Relaxed structures: ScPdAg

One point defect at a time was put into ScPdAg: Sc vacancy; Ag-on-Pd antisite; Ag vacancy. The perfect cell has 36 atoms. Its lattice was held, and the atoms relaxed.

A neutral Sc vacancy in ScPdAg (Cmcm), 36-atom cell, relaxed in r2SCAN:
{"group": "Imm2", "cell": {"a": 8.651, "b": 10.505, "c": 13.868}, "sites": [["Ag", "2a", 0, 0, 0.6107], ["Ag", "2b", 0, 0.5, 0.1146], ["Ag", "4c", 0.2495, 0.5, 0.6423], ["Ag", "4d", 0, 0.1631, 0.116], ["Ag", "4d", 0, 0.341, 0.6222], ["Ag", "8e", 0.2488, 0.1667, 0.6322], ["Pd", "2a", 0, 0, 0.9423], ["Pd", "2b", 0, 0.5, 0.4457], ["Pd", "4c", 0.2477, 0.5, 0.3019], ["Pd", "4d", 0, 0.1618, 0.448], ["Pd", "4d", 0, 0.3187, 0.9493], ["Pd", "8e", 0.2499, 0.3292, 0.803], ["Sc", "2a", 0, 0, 0.2895], ["Sc", "4c", 0.2288, 0.5, 0.9549], ["Sc", "4d", 0, 0.1652, 0.7836], ["Sc", "4d", 0, 0.3293, 0.2857], ["Sc", "8e", 0.2456, 0.3356, 0.4657]]}

A neutral Sc vacancy in ScPdAg (Cmcm), 36-atom cell, relaxed in PBEsol:
{"group": "Imm2", "cell": {"a": 8.545, "b": 10.489, "c": 13.661}, "sites": [["Ag", "2a", 0, 0, 0.6117], ["Ag", "2b", 0, 0.5, 0.1159], ["Ag", "4c", 0.2489, 0, 0.1398], ["Ag", "4d", 0, 0.1643, 0.1165], ["Ag", "4d", 0, 0.3419, 0.6244], ["Ag", "8e", 0.2484, 0.1668, 0.6315], ["Pd", "2a", 0, 0, 0.9437], ["Pd", "2b", 0, 0.5, 0.4467], ["Pd", "4c", 0.2472, 0.5, 0.3013], ["Pd", "4d", 0, 0.1624, 0.4486], ["Pd", "4d", 0, 0.3202, 0.9495], ["Pd", "8e", 0.2485, 0.3307, 0.8022], ["Sc", "2a", 0, 0, 0.2884], ["Sc", "4c", 0.2302, 0.5, 0.9561], ["Sc", "4d", 0, 0.1648, 0.7833], ["Sc", "4d", 0, 0.3288, 0.2852], ["Sc", "8e", 0.2456, 0.3352, 0.466]]}

A neutral Ag-on-Pd antisite in ScPdAg (Cmcm), 36-atom cell, relaxed in r2SCAN:
{"group": "Imm2", "cell": {"a": 8.651, "b": 10.505, "c": 13.868}, "sites": [["Ag", "2a", 0, 0, 0.6126], ["Ag", "2b", 0, 0.5, 0.1141], ["Ag", "2b", 0, 0.5, 0.4524], ["Ag", "4c", 0.2491, 0, 0.1334], ["Ag", "4d", 0, 0.169, 0.1156], ["Ag", "4d", 0, 0.3306, 0.6149], ["Ag", "8e", 0.2499, 0.164, 0.6366], ["Pd", "2a", 0, 0, 0.9485], ["Pd", "4c", 0.2477, 0.5, 0.3075], ["Pd", "4d", 0, 0.1687, 0.4454], ["Pd", "4d", 0, 0.3378, 0.9453], ["Pd", "8e", 0.2495, 0.3338, 0.8017], ["Sc", "2a", 0, 0, 0.2853], ["Sc", "2b", 0, 0.5, 0.7838], ["Sc", "4c", 0.2479, 0, 0.4628], ["Sc", "4d", 0, 0.1656, 0.7856], ["Sc", "4d", 0, 0.3319, 0.2861], ["Sc", "8e", 0.2428, 0.172, 0.9642]]}

A neutral Ag-on-Pd antisite in ScPdAg (Cmcm), 36-atom cell, relaxed in PBEsol:
{"group": "Imm2", "cell": {"a": 8.545, "b": 10.489, "c": 13.661}, "sites": [["Ag", "2a", 0, 0, 0.6138], ["Ag", "2b", 0, 0.5, 0.1153], ["Ag", "2b", 0, 0.5, 0.4524], ["Ag", "4c", 0.249, 0, 0.1326], ["Ag", "4d", 0, 0.1689, 0.1164], ["Ag", "4d", 0, 0.331, 0.6158], ["Ag", "8e", 0.2498, 0.1643, 0.6355], ["Pd", "2a", 0, 0, 0.9491], ["Pd", "4c", 0.2481, 0.5, 0.3065], ["Pd", "4d", 0, 0.1686, 0.4462], ["Pd", "4d", 0, 0.3377, 0.9461], ["Pd", "8e", 0.2495, 0.3338, 0.8011], ["Sc", "2a", 0, 0, 0.2849], ["Sc", "2b", 0, 0.5, 0.7835], ["Sc", "4c", 0.2479, 0, 0.4634], ["Sc", "4d", 0, 0.1655, 0.7851], ["Sc", "4d", 0, 0.3319, 0.2856], ["Sc", "8e", 0.2431, 0.1718, 0.9647]]}

A neutral Ag vacancy in ScPdAg (Cmcm), 36-atom cell, relaxed in r2SCAN:
{"group": "Imm2", "cell": {"a": 8.651, "b": 10.505, "c": 13.868}, "sites": [["Ag", "2a", 0, 0, 0.1105], ["Ag", "4c", 0.2475, 0.5, 0.134], ["Ag", "4d", 0, 0.1701, 0.616], ["Ag", "4d", 0, 0.3232, 0.1158], ["Ag", "8e", 0.2391, 0.3472, 0.6356], ["Pd", "2a", 0, 0, 0.4514], ["Pd", "2b", 0, 0.5, 0.9512], ["Pd", "4c", 0.2484, 0, 0.3097], ["Pd", "4d", 0, 0.1646, 0.9423], ["Pd", "4d", 0, 0.3316, 0.4458], ["Pd", "8e", 0.2494, 0.3307, 0.3006], ["Sc", "2a", 0, 0, 0.7836], ["Sc", "2b", 0, 0.5, 0.2825], ["Sc", "4c", 0.2446, 0.5, 0.4613], ["Sc", "4d", 0, 0.1645, 0.2864], ["Sc", "4d", 0, 0.3378, 0.7853], ["Sc", "8e", 0.2489, 0.3306, 0.9667]]}

A neutral Ag vacancy in ScPdAg (Cmcm), 36-atom cell, relaxed in PBEsol:
{"group": "Imm2", "cell": {"a": 8.545, "b": 10.489, "c": 13.661}, "sites": [["Ag", "2a", 0, 0, 0.1112], ["Ag", "4c", 0.2471, 0.5, 0.1331], ["Ag", "4d", 0, 0.17, 0.6172], ["Ag", "4d", 0, 0.3228, 0.1167], ["Ag", "8e", 0.2388, 0.3474, 0.6347], ["Pd", "2a", 0, 0, 0.4527], ["Pd", "2b", 0, 0.5, 0.9524], ["Pd", "4c", 0.248, 0, 0.3097], ["Pd", "4d", 0, 0.1649, 0.9428], ["Pd", "4d", 0, 0.3323, 0.4466], ["Pd", "8e", 0.2496, 0.3303, 0.2996], ["Sc", "2a", 0, 0, 0.783], ["Sc", "2b", 0, 0.5, 0.2819], ["Sc", "4c", 0.2449, 0.5, 0.4615], ["Sc", "4d", 0, 0.1644, 0.2861], ["Sc", "4d", 0, 0.339, 0.7844], ["Sc", "8e", 0.249, 0.3303, 0.9674]]}
